Computed properties of SrCaAu2Ga2 (P-3m1)

The starting structure is a calculated one from the Alexandria database (agm004753684).

Structure relaxed by r2SCAN in the program VASP. Also run on that structure: the hybrid HSE06 (VASP). Relaxed separately: PBEsol (Quantum ESPRESSO) and the machine-learned potential PET-OMAD-S.

Computing times, on virtual CPUs of a shared Intel Xeon server
Method | k-points | One run
r2SCAN (VASP) | 10×10×5 | not given
r2SCAN (GPAW) | 10×10×5 | 2.2 min on 6 CPUs
PBEsol (Quantum ESPRESSO) | 10×10×5 | not given
rSCAN (VASP) | 10×10×5 | not given
OFR2 (VASP) | 10×10×5 | not given
HSE06 (VASP) | 8×8×4 | not given
PET-OMAD-S | n/a | under 1 s on 1 CPU
One run is the wall time to compute the 6-atom cell from scratch, at fixed geometry with those k-points, plus any analysis of its bands, orbitals and charges, which differs between methods. HSE06 (VASP) takes its exact exchange from every second k-point along each axis.

HSE06 tends to make a metal's bands too wide and its moments too large, so a GGA is often nearer to measurement. The density of states is a broadened average over interpolated bands, and can be 20% or more from the value at the Fermi level itself. The k-mesh alone can make changes of about 3% in the density of states, so its trend here is hardly resolved. A review of the runs doubts the density of states, as the k-mesh, or the interpolation on it, may be too coarse.

The crystal is trigonal (P-3m1). Its primitive cell in extended XYZ format, in Å:
6
Lattice="0 3.9507 2.2809 0 -3.9507 2.2809 7.73 0 0" pbc="T T T"
Ca 3.865 0 0
Ga 5.562 -1.317 2.281
Ga 2.168 1.317 2.281
Sr 0 0 0
Au 2.165 -1.317 2.281
Au 5.565 1.317 2.281

Formation energy (eV/atom): r2SCAN gives −0.734, PBEsol gives −0.675, PET-OMAD-S gives −0.677
Volume per atom (Å³): r2SCAN gives 23.22, PBEsol gives 22.36, PET-OMAD-S gives 22.52
Bulk modulus (GPa): PET-OMAD-S gives 57
Density of states at E_F (states/eV per atom): r2SCAN gives 0.53, HSE06 gives 0.42, PBEsol gives 0.57

It has no band gap in r2SCAN. It has none in HSE06 either. mBEEF in the program VASP has no result, as its relaxation didn't settle in 14 steps.

At 0 K, PET-OMAD-S finds no imaginary vibration in a supercell of 48 atoms.